Relaxed structures: MoP

Films of MoP with (11-20) faces were cut to different thicknesses. Each has the bulk's composition, and bare surfaces. The in-plane lattice was held at the bulk's, and all atoms relaxed.

The (11-20) surface of MoP (P-6m2), 11.4 Å film, relaxed in PBE (GPAW):
14
Lattice="5.6168 0 0 0 3.1964 0 0 0 22.7286" pbc="T T F"
P 0.837 1.598 6.349
Mo 2.652 0 6.771
Mo 0.065 0 8.133
P 3.805 1.598 8.098
Mo 2.85 0 9.732
P 0.984 1.598 9.736
Mo 0.047 0 11.364
P 3.778 1.598 11.364
Mo 2.85 0 12.997
P 0.984 1.598 12.993
Mo 0.065 0 14.595
P 3.805 1.598 14.63
Mo 2.652 0 15.958
P 0.837 1.598 16.38
